Relaxed structures: PuIr2

One point defect at a time was put into PuIr2: Pu vacancy; Ir-on-Pu antisite; B interstitial. The perfect cell has 24 atoms. In each cell the atoms and the lattice relaxed.

A neutral Pu vacancy in PuIr2 (Fd-3m), 24-atom cell, spin-polarized, relaxed in PBEsol:
{"group": "P-43m", "cell": {"a": 7.449}, "sites": [["Ir", "4e", 0.1239, 0.1239, 0.1239], ["Ir", "12i", 0.1215, 0.3723, 0.3723], ["Pu", "3d", 0, 0, 0.5], ["Pu", "4e", 0.2674, 0.2674, 0.7326]]}

A neutral Pu vacancy in PuIr2 (Fd-3m), 24-atom cell, spin-polarized, relaxed in r2SCAN:
{"group": "P-43m", "cell": {"a": 7.538}, "sites": [["Ir", "4e", 0.1233, 0.1233, 0.1233], ["Ir", "12i", 0.1199, 0.371, 0.371], ["Pu", "3d", 0, 0, 0.5], ["Pu", "4e", 0.2715, 0.2715, 0.7285]]}

A neutral Ir-on-Pu antisite in PuIr2 (Fd-3m), 24-atom cell, spin-polarized, relaxed in PBEsol:
{"group": "R3m", "cell": {"a": 10.493, "c": 12.957}, "sites": [["Ir", "3a", 0, 0, 0.4658], ["Ir", "3a", 0, 0, 0.8816], ["Ir", "9b", 0.0834, 0.1668, 0.0459], ["Ir", "9b", 0.1663, 0.0832, 0.7156], ["Ir", "9b", 0.1759, 0.3518, 0.2077], ["Ir", "18c", 0.0002, 0.2481, 0.3721], ["Pu", "3a", 0, 0, 0.2487], ["Pu", "9b", 0.0006, 0.5003, 0.5014], ["Pu", "9b", 0.0144, 0.5072, 0.248]]}
